Relaxed structures: SnGe12Si

One point defect at a time was put into SnGe12Si: Sn-on-Ge antisite (site 1 of 12); Ge vacancy (site 7 of 12); Ge vacancy (site 9 of 12). The perfect cell has 42 atoms. Its lattice was held, and the atoms relaxed.

SnGe12Si (started in R3m), relaxed in r2SCAN+SOC (our DFT code):
{"group": "Cm", "cell": {"a": 7.009, "b": 4.047, "c": 23.263, "beta": 95.76}, "sites": [["Ge", "2a", 0.0695, 0.5, 0.7085], ["Ge", "2a", 0.1083, 0, 0.3249], ["Ge", "2a", 0.1437, 0, 0.4311], ["Ge", "2a", 0.1812, 0.5, 0.0435], ["Ge", "2a", 0.2164, 0.5, 0.149], ["Ge", "2a", 0.2478, 0, 0.7435], ["Ge", "2a", 0.2831, 0, 0.8496], ["Ge", "2a", 0.3219, 0.5, 0.4658], ["Ge", "2a", 0.3574, 0.5, 0.5722], ["Ge", "2a", 0.3946, 0, 0.1838], ["Ge", "2a", 0.43, 0, 0.29], ["Ge", "2a", 0.4615, 0.5, 0.8847], ["Si", "2a", 0.0349, 0.5, 0.6048], ["Sn", "2a", 0.4996, 0.5, 0.9988]]}

SnGe12Si (started in R3m), relaxed in LDA (CP2K):
{"group": "Cm", "cell": {"a": 6.908, "b": 3.988, "c": 22.904, "beta": 95.77}, "sites": [["Ge", "2a", 0.0385, 0, 0.1152], ["Ge", "2a", 0.07, 0.5, 0.7101], ["Ge", "2a", 0.1054, 0.5, 0.8164], ["Ge", "2a", 0.1426, 0, 0.4279], ["Ge", "2a", 0.1781, 0, 0.5344], ["Ge", "2a", 0.2168, 0.5, 0.15], ["Ge", "2a", 0.2521, 0.5, 0.2562], ["Ge", "2a", 0.2837, 0, 0.8512], ["Ge", "2a", 0.3189, 0, 0.9569], ["Ge", "2a", 0.3563, 0.5, 0.569], ["Ge", "2a", 0.3917, 0.5, 0.6752], ["Ge", "2a", 0.4304, 0, 0.2911], ["Si", "2a", 0.4651, 0, 0.3952], ["Sn", "2a", 0.0004, 0, 0.0013]]}

A neutral Sn-on-Ge antisite (site 1 of 12) in SnGe12Si (R3m), 42-atom cell, relaxed in r2SCAN (our DFT code):
42
Lattice="0 7.0099 0 6.0708 3.505 0 -2.0236 -1.1683 -23.1483" pbc="T T T"
Sn -1.925 -1.112 -23.043
Sn -0.098 2.393 -23.042
Sn 2.024 5.729 -23.042
Ge -0.014 2.344 -20.416
Ge 4.06 2.344 -20.417
Ge 2.023 5.826 -20.416
Ge 0.006 0.003 -19.625
Ge 2.023 3.497 -19.625
Ge 4.04 7.014 -19.625
Ge 0.005 0.003 -17.176
Ge 2.024 3.498 -17.176
Ge 4.041 7.014 -17.176
Ge 2.023 1.168 -16.369
Ge 0 4.673 -16.385
Ge 4.047 4.674 -16.385
Si 2.023 1.168 -13.98
Si 0.001 4.673 -13.99
Si 4.047 4.674 -13.99
Ge 4.049 2.337 -13.252
Ge -0.001 2.337 -13.246
Ge 2.024 5.84 -13.246
Ge -0.001 2.337 -10.79
Ge 4.048 2.337 -10.8
Ge 2.024 5.84 -10.79
Ge -0.003 -0.002 -10.003
Ge 2.027 3.502 -10.003
Ge 4.047 7.014 -10.003
Ge -0.006 -0.004 -7.555
Ge 2.031 3.501 -7.555
Ge 4.047 7.018 -7.555
Ge 2.012 1.162 -6.757
Ge 0.012 4.666 -6.758
Ge 4.047 4.687 -6.758
Ge 2.01 1.16 -4.308
Ge 0.014 4.665 -4.309
Ge 4.048 4.69 -4.309
Ge 4.048 2.337 -3.599
Ge 0 2.337 -3.471
Ge 2.024 5.842 -3.471
Ge 0 2.337 -1.02
Sn 4.047 2.337 -1.02
Ge 2.024 5.841 -1.02

A neutral Sn-on-Ge antisite (site 1 of 12) in SnGe12Si (R3m), 42-atom cell, relaxed in PBEsol (our DFT code) (doubtful: it relaxed to a cell whose proportions differ from the given one's by over 8%):
42
Lattice="0 7.0096 0 6.0705 3.5048 0 -2.0235 -1.1683 -23.1185" pbc="T T T"
Sn -1.924 -1.111 -23.01
Sn -0.099 2.394 -23.009
Sn 2.024 5.727 -23.009
Ge -0.014 2.344 -20.388
Ge 4.059 2.344 -20.389
Ge 2.023 5.826 -20.388
Ge 0.006 0.003 -19.598
Ge 2.023 3.496 -19.599
Ge 4.039 7.013 -19.599
Ge 0.005 0.003 -17.15
Ge 2.024 3.497 -17.15
Ge 4.04 7.014 -17.15
Ge 0.001 4.672 -16.364
Ge 4.047 4.674 -16.364
Ge 2.022 1.168 -16.345
Si 2.023 1.168 -13.958
Si 0.001 4.673 -13.97
Si 4.047 4.674 -13.97
Ge -0.001 2.338 -13.233
Ge 4.049 2.338 -13.241
Ge 2.024 5.84 -13.233
Ge -0.001 2.337 -10.776
Ge 4.048 2.337 -10.789
Ge 2.024 5.84 -10.776
Ge -0.003 -0.002 -9.993
Ge 2.028 3.502 -9.993
Ge 4.046 7.015 -9.993
Ge -0.007 -0.004 -7.544
Ge 2.031 3.5 -7.544
Ge 4.047 7.019 -7.544
Ge 2.011 1.161 -6.75
Ge 0.012 4.666 -6.752
Ge 4.047 4.687 -6.752
Ge 2.009 1.16 -4.302
Ge 0.015 4.665 -4.303
Ge 4.047 4.69 -4.303
Ge 4.048 2.337 -3.598
Ge 0 2.337 -3.47
Ge 2.024 5.841 -3.47
Ge 0 2.337 -1.021
Sn 4.047 2.337 -1.017
Ge 2.024 5.841 -1.021

A neutral Sn-on-Ge antisite (site 1 of 12) in SnGe12Si (R3m), 42-atom cell, relaxed in LDA (CP2K):
42
Lattice="0 6.9081 0 5.9826 3.4541 0 -1.9942 -1.1514 -22.788" pbc="T T T"
Sn -1.904 -1.099 -22.694
Sn -0.091 2.355 -22.694
Sn 1.994 5.652 -22.694
Ge -0.013 2.31 -20.111
Ge 4.001 2.31 -20.112
Ge 1.994 5.742 -20.111
Ge 0.006 0.003 -19.333
Ge 1.994 3.447 -19.333
Ge 3.982 6.912 -19.333
Ge 0.005 0.003 -16.921
Ge 1.994 3.447 -16.921
Ge 3.982 6.912 -16.921
Ge 1.993 1.151 -16.127
Ge 0 4.605 -16.143
Ge 3.988 4.606 -16.143
Si 1.994 1.151 -13.766
Si 0.001 4.605 -13.777
Si 3.988 4.606 -13.777
Ge -0.001 2.303 -13.037
Ge 3.99 2.304 -13.044
Ge 1.994 5.755 -13.037
Ge -0.001 2.303 -10.617
Ge 3.989 2.303 -10.628
Ge 1.994 5.756 -10.617
Ge -0.003 -0.002 -9.841
Ge 1.998 3.451 -9.841
Ge 3.988 6.913 -9.841
Ge -0.006 -0.004 -7.429
Ge 2.001 3.45 -7.429
Ge 3.988 6.916 -7.429
Ge 1.983 1.145 -6.642
Ge 0.011 4.599 -6.643
Ge 3.988 4.619 -6.643
Ge 1.981 1.144 -4.229
Ge 0.014 4.598 -4.23
Ge 3.989 4.621 -4.23
Ge 3.989 2.303 -3.527
Ge 0.001 2.303 -3.409
Ge 1.995 5.757 -3.409
Ge 0 2.303 -0.992
Sn 3.988 2.303 -0.987
Ge 1.994 5.757 -0.992

A neutral Ge vacancy (site 7 of 12) in SnGe12Si (R3m), 42-atom cell, relaxed in r2SCAN (our DFT code):
41
Lattice="0 7.0099 0 6.0708 3.505 0 -2.0236 -1.1683 -23.1483" pbc="T T T"
Sn 0.005 2.334 -23.115
Sn 4.044 2.335 -23.1
Sn 2.024 5.847 -23.115
Ge -0.001 2.334 -20.45
Ge 4.045 2.335 -20.431
Ge 2.021 5.842 -20.45
Ge 0.004 0.002 -19.615
Ge 2.015 3.508 -19.614
Ge 4.045 7.001 -19.614
Ge 0.005 0.003 -17.134
Ge 2.008 3.509 -17.133
Ge 4.043 6.995 -17.133
Ge 2.041 1.178 -16.309
Ge 4.043 4.643 -16.306
Ge -0.028 4.684 -16.306
Si 2.026 1.17 -13.881
Si -0.017 4.676 -13.876
Si 4.041 4.657 -13.876
Ge -0.005 2.333 -13.171
Ge 2.018 5.839 -13.171
Ge 4.038 2.331 -13.019
Ge 0.002 2.339 -10.712
Ge 2.026 5.842 -10.712
Ge 2.249 3.376 -10.16
Ge 4.049 7.269 -10.16
Ge -0.207 -0.119 -10.145
Ge -0.019 -0.011 -7.652
Ge 2.056 3.492 -7.661
Ge 4.052 7.044 -7.661
Ge 2.027 1.17 -6.809
Ge 0.01 4.672 -6.812
Ge 4.051 4.682 -6.812
Ge 2.018 1.165 -4.327
Ge 0.013 4.668 -4.329
Ge 4.049 4.687 -4.329
Ge 0.003 2.337 -3.488
Ge 4.051 2.339 -3.515
Ge 2.025 5.844 -3.488
Ge 0.001 2.334 -1.026
Ge 4.05 2.339 -1.047
Ge 2.022 5.844 -1.026

A neutral Ge vacancy (site 7 of 12) in SnGe12Si (R3m), 42-atom cell, relaxed in PBEsol (our DFT code) (doubtful: it relaxed to a cell whose proportions differ from the given one's by over 8%):
41
Lattice="0 7.0096 0 6.0705 3.5048 0 -2.0235 -1.1683 -23.1185" pbc="T T T"
Sn 0.007 2.333 -23.082
Sn 4.042 2.334 -23.063
Sn 2.024 5.849 -23.082
Ge -0.001 2.334 -20.418
Ge 4.043 2.334 -20.394
Ge 2.02 5.842 -20.418
Ge 0.004 0.002 -19.578
Ge 2.012 3.509 -19.577
Ge 4.045 6.998 -19.577
Ge 0.007 0.004 -17.093
Ge 2.003 3.51 -17.092
Ge 4.042 6.989 -17.092
Ge 2.043 1.179 -16.266
Ge 4.041 4.638 -16.261
Ge -0.034 4.685 -16.261
Si 2.03 1.172 -13.837
Si 4.039 4.647 -13.829
Si -0.026 4.679 -13.829
Ge -0.007 2.332 -13.14
Ge 2.016 5.838 -13.14
Ge 4.033 2.329 -12.913
Ge 0.003 2.339 -10.675
Ge 2.027 5.842 -10.675
Ge -0.27 -0.156 -10.173
Ge 2.317 3.338 -10.194
Ge 4.049 7.347 -10.194
Ge -0.019 -0.011 -7.675
Ge 2.059 3.492 -7.687
Ge 4.054 7.047 -7.687
Ge 2.028 1.171 -6.827
Ge 0.013 4.672 -6.831
Ge 4.053 4.685 -6.831
Ge 2.017 1.164 -4.341
Ge 0.017 4.666 -4.343
Ge 4.05 4.692 -4.343
Ge 0.004 2.337 -3.495
Ge 4.053 2.34 -3.533
Ge 2.026 5.845 -3.495
Ge 4.052 2.339 -1.06
Ge 0.002 2.333 -1.029
Ge 2.022 5.845 -1.029

A neutral Ge vacancy (site 7 of 12) in SnGe12Si (R3m), 42-atom cell, relaxed in LDA (CP2K):
41
Lattice="0 6.9081 0 5.9826 3.4541 0 -1.9942 -1.1514 -22.788" pbc="T T T"
Sn 0.006 2.3 -22.762
Sn 1.995 5.763 -22.762
Sn 3.984 2.3 -22.745
Ge 0 2.301 -20.138
Ge 3.986 2.301 -20.116
Ge 1.992 5.757 -20.138
Ge 0.005 0.003 -19.313
Ge 1.985 3.458 -19.312
Ge 3.987 6.898 -19.312
Ge 0.007 0.004 -16.865
Ge 1.978 3.459 -16.864
Ge 3.985 6.891 -16.864
Ge 2.014 1.163 -16.05
Ge -0.031 4.618 -16.046
Ge 3.984 4.572 -16.046
Si 2.003 1.157 -13.648
Si -0.023 4.612 -13.642
Si 3.983 4.582 -13.642
Ge -0.004 2.3 -12.952
Ge 1.989 5.754 -12.952
Ge 3.979 2.297 -12.74
Ge 0.001 2.305 -10.526
Ge 1.997 5.757 -10.526
Ge -0.26 -0.15 -10.013
Ge 2.273 3.294 -10.029
Ge 3.989 7.229 -10.029
Ge 2.029 3.439 -7.557
Ge 3.993 6.946 -7.557
Ge -0.023 -0.013 -7.549
Ge 1.995 1.152 -6.716
Ge 0.011 4.604 -6.719
Ge 3.992 4.616 -6.719
Ge 1.986 1.147 -4.267
Ge 0.015 4.599 -4.268
Ge 3.99 4.622 -4.268
Ge 3.992 2.305 -3.469
Ge 0.003 2.302 -3.435
Ge 1.995 5.759 -3.435
Ge 0.001 2.3 -1.004
Ge 3.992 2.305 -1.03
Ge 1.993 5.759 -1.004

A neutral Ge vacancy (site 9 of 12) in SnGe12Si (R3m), 42-atom cell, relaxed in r2SCAN (our DFT code):
41
Lattice="0 7.0099 0 6.0708 3.505 0 -2.0236 -1.1683 -23.1483" pbc="T T T"
Sn 0.004 2.339 -23.036
Sn 2.008 5.846 -23.033
Sn 4.044 9.331 -23.033
Ge -0.003 2.335 -20.363
Ge 2.006 5.843 -20.359
Ge 4.04 9.331 -20.359
Ge -0.042 0.015 -19.506
Ge 2.045 3.518 -19.518
Ge 4.039 6.966 -19.506
Ge -0.223 0.125 -17.002
Ge 2.226 3.622 -17.021
Ge 4.044 6.754 -17.002
Ge 2.02 1.167 -16.45
Ge -0.003 4.671 -16.45
Si 4.062 4.682 -14.354
Si 2.031 1.174 -14.062
Si 0.009 4.677 -14.062
Ge -0.022 2.324 -13.378
Ge 4.057 2.381 -13.386
Ge 2.067 5.828 -13.386
Ge -0.019 2.326 -10.883
Ge 4.054 2.372 -10.888
Ge 2.058 5.83 -10.888
Ge 2.019 3.502 -10.061
Ge 0.019 7.006 -10.061
Ge 4.053 7.028 -10.061
Ge 2.02 3.503 -7.576
Ge 0.01 7.007 -7.576
Ge 4.05 7.02 -7.576
Ge 4.05 4.675 -6.76
Ge 2.025 1.171 -6.741
Ge 0.003 4.673 -6.741
Ge 2.02 1.17 -4.26
Ge -0.001 4.67 -4.26
Ge 4.048 4.674 -4.273
Ge -0.003 2.335 -3.421
Ge 4.046 2.338 -3.439
Ge 2.024 5.84 -3.439
Ge -0.006 2.333 -0.95
Ge 4.043 2.335 -0.977
Ge 2.02 5.838 -0.977

A neutral Ge vacancy (site 9 of 12) in SnGe12Si (R3m), 42-atom cell, relaxed in PBEsol (our DFT code) (doubtful: it relaxed to a cell whose proportions differ from the given one's by over 8%):
41
Lattice="0 7.0096 0 6.0705 3.5048 0 -2.0235 -1.1683 -23.1185" pbc="T T T"
Sn 0.009 2.341 -22.977
Sn 2.003 5.849 -22.974
Sn 4.044 9.325 -22.974
Ge 0.002 2.338 -20.304
Ge 2.004 5.846 -20.299
Ge 4.041 9.327 -20.299
Ge -0.045 0.019 -19.437
Ge 2.051 3.521 -19.449
Ge 4.041 6.961 -19.437
Ge -0.284 0.161 -16.926
Ge 2.288 3.658 -16.946
Ge 4.045 6.683 -16.926
Ge 2.021 1.167 -16.441
Ge -0.003 4.671 -16.441
Si 4.062 4.682 -14.488
Si 2.031 1.173 -14.052
Si 0.008 4.677 -14.052
Ge -0.039 2.314 -13.4
Ge 4.056 2.401 -13.409
Ge 2.084 5.817 -13.409
Ge -0.025 2.322 -10.901
Ge 4.053 2.378 -10.906
Ge 2.063 5.826 -10.906
Ge 2.014 3.499 -10.072
Ge 0.023 7.002 -10.073
Ge 4.052 7.033 -10.073
Ge 2.018 3.501 -7.581
Ge 0.011 7.004 -7.582
Ge 4.048 7.022 -7.582
Ge 4.05 4.675 -6.765
Ge 2.023 1.171 -6.739
Ge 0.002 4.672 -6.739
Ge 2.019 1.17 -4.252
Ge -0.001 4.668 -4.252
Ge 4.049 4.674 -4.27
Ge -0.003 2.335 -3.402
Ge 4.045 2.338 -3.431
Ge 2.024 5.839 -3.431
Ge 4.043 2.336 -0.964
Ge 2.021 5.838 -0.964
Ge -0.006 2.333 -0.923

A neutral Ge vacancy (site 9 of 12) in SnGe12Si (R3m), 42-atom cell, relaxed in r2SCAN+SOC (our DFT code):
41
Lattice="0 7.0094 0 6.0703 3.5047 0 -2.0234 -1.1682 -23.1455" pbc="T T T"
Sn 0.004 2.339 -23.033
Sn 2.009 5.845 -23.031
Sn 4.043 9.331 -23.031
Ge -0.002 2.336 -20.361
Ge 2.008 5.843 -20.358
Ge 4.041 9.332 -20.358
Ge -0.04 0.016 -19.504
Ge 2.047 3.518 -19.515
Ge 4.041 6.967 -19.504
Ge -0.224 0.126 -17.001
Ge 2.227 3.622 -17.018
Ge 4.044 6.753 -17.001
Ge 2.02 1.166 -16.448
Ge -0.003 4.671 -16.448
Si 4.06 4.68 -14.348
Si 2.031 1.173 -14.06
Si 0.008 4.677 -14.06
Ge -0.021 2.324 -13.377
Ge 4.055 2.379 -13.383
Ge 2.064 5.827 -13.383
Ge -0.02 2.325 -10.882
Ge 4.053 2.371 -10.886
Ge 2.057 5.829 -10.886
Ge 2.018 3.501 -10.06
Ge 0.018 7.005 -10.06
Ge 4.052 7.027 -10.06
Ge 2.02 3.502 -7.575
Ge 0.01 7.006 -7.575
Ge 4.049 7.019 -7.575
Ge 4.05 4.674 -6.759
Ge 2.025 1.17 -6.741
Ge 0.003 4.673 -6.741
Ge 2.02 1.169 -4.259
Ge 0 4.67 -4.259
Ge 4.048 4.673 -4.272
Ge -0.002 2.335 -3.421
Ge 4.046 2.337 -3.438
Ge 2.024 5.84 -3.438
Ge -0.006 2.333 -0.95
Ge 4.043 2.335 -0.977
Ge 2.02 5.838 -0.977

A neutral Ge vacancy (site 9 of 12) in SnGe12Si (R3m), 42-atom cell, relaxed in LDA (CP2K):
41
Lattice="0 6.9081 0 5.9826 3.4541 0 -1.9942 -1.1514 -22.788" pbc="T T T"
Sn 0.008 2.307 -22.667
Sn 1.977 5.764 -22.665
Sn 3.986 9.193 -22.665
Ge 0.002 2.304 -20.034
Ge 1.978 5.761 -20.031
Ge 3.984 9.195 -20.031
Ge -0.043 0.019 -19.187
Ge 2.023 3.471 -19.197
Ge 3.983 6.861 -19.187
Ge -0.27 0.153 -16.713
Ge 2.247 3.6 -16.729
Ge 3.986 6.598 -16.713
Ge 1.992 1.15 -16.21
Ge -0.002 4.604 -16.21
Si 4 4.612 -14.237
Si 2 1.155 -13.85
Si 0.007 4.608 -13.85
Ge -0.035 2.283 -13.192
Ge 3.995 2.358 -13.198
Ge 2.046 5.735 -13.198
Ge -0.025 2.288 -10.729
Ge 3.993 2.342 -10.733
Ge 2.031 5.742 -10.733
Ge 1.986 3.449 -9.915
Ge 0.02 6.902 -9.915
Ge 3.993 6.928 -9.915
Ge 1.988 3.451 -7.462
Ge 0.01 6.903 -7.462
Ge 3.989 6.919 -7.462
Ge 3.991 4.607 -6.657
Ge 1.994 1.154 -6.634
Ge 0.002 4.604 -6.634
Ge 1.99 1.153 -4.185
Ge 0 4.601 -4.185
Ge 3.99 4.606 -4.201
Ge -0.003 2.301 -3.353
Ge 3.987 2.304 -3.376
Ge 1.995 5.755 -3.376
Ge -0.005 2.3 -0.909
Ge 3.985 2.302 -0.944
Ge 1.992 5.754 -0.944
